Relaxed structures: ZnO

In ZnO, every O atom was replaced by S, Se or Te. Each began in the structure of ZnO, and the atoms and the lattice relaxed within its symmetry.

ZnO (P42/mnm), relaxed in r2SCAN:
{"group": "P4_2/mnm", "cell": {"a": 5.513, "c": 3.249}, "sites": [["O", "4g", 0.1825, 0.8175, 0], ["Zn", "4f", 0.1818, 0.1818, 0]]}

ZnO (P42/mnm), relaxed in r2SCAN+D3(BJ):
{"group": "P4_2/mnm", "cell": {"a": 5.486, "c": 3.247}, "sites": [["O", "4g", 0.183, 0.817, 0], ["Zn", "4f", 0.1821, 0.1821, 0]]}

ZnS (P42/mnm), relaxed in r2SCAN:
{"group": "P4_2/mnm", "cell": {"a": 6.55, "c": 3.835}, "sites": [["S", "4g", 0.1874, 0.8126, 0], ["Zn", "4f", 0.1743, 0.1743, 0]]}

ZnTe (P42/mnm), relaxed in r2SCAN:
{"group": "P4_2/mnm", "cell": {"a": 7.443, "c": 4.345}, "sites": [["Te", "4g", 0.1879, 0.8121, 0], ["Zn", "4f", 0.172, 0.172, 0]]}

ZnTe (P42/mnm), relaxed in r2SCAN+D3(BJ):
{"group": "P4_2/mnm", "cell": {"a": 7.386, "c": 4.329}, "sites": [["Te", "4g", 0.1887, 0.8113, 0], ["Zn", "4f", 0.1717, 0.1717, 0]]}
